Computed properties of SnGeBi2Sb2S8 (P2)

This crystal was built from GeBiSbTe4 (P2; itself made from GeSb2Te4 by substitution) by replacing 50% of the Ge by Sn in an ordered pattern, then replacing Te by S.

Structure relaxed by PBE in a DFT program. Relaxed separately: the machine-learned potential MACE-MPA-0.

Computing times, on virtual CPUs of a shared Intel Xeon (Granite Rapids) server
Method | k-points | One run
PBE | 4×3×4 | 4 min on 1 CPU
r2SCAN | 4×3×4 | 4.7 min on 4 CPUs
HSE06 | 3×2×3 | 2.9 min on 6 CPUs
MACE-MPA-0 | n/a | under 1 s on 1 CPU
One run is the wall time to compute the 14-atom cell from scratch, at fixed geometry with those k-points, plus any analysis of its bands, orbitals and charges, which differs between methods.

A machine-learned potential finds that this structure, once disturbed, distorts and gains at least 26 meV per atom. The formation energy's elemental references include the S8 molecule. A review of the runs doubts the band gap from HSE06, as the step to a band edge, which was taken from another method's bands, may not hold here.

Monoclinic, P2 (No. 3), with a = 6.836 Å, b = 8.216 Å, c = 6.854 Å, β = 109.4°
Sn 1a (0, 0.986, 0)
Ge 1d (1/2, 0.484, 1/2)
Sb 1a (0, 0.481, 0), 1b (0, 0.228, 1/2)
S 2e (0.249, 0.755, 0.253), 2e (0.244, 0.024, 0.741), 2e (0.253, 0.275, 0.257), 2e (0.247, 0.508, 0.750)
Bi 1d (1/2, 0.981, 1/2), 1c (1/2, 0.716, 0)

Sn has 6 S at 2.75 to 3.12 Å; Ge has 6 S at 2.59 to 2.97 Å; Bi has 6 S at 2.62 to 3.25 Å.

At 0 K, MACE-MPA-0 finds it unstable, with imaginary vibration at the zone centre (down to 164i cm⁻¹).

Property | Method and value
Formation energy (eV/atom) | PBE gives −0.228, MACE-MPA-0 gives −0.221
Volume per atom (Å³) | PBE gives 25.93, MACE-MPA-0 gives 26.13

It has no band gap in PBE.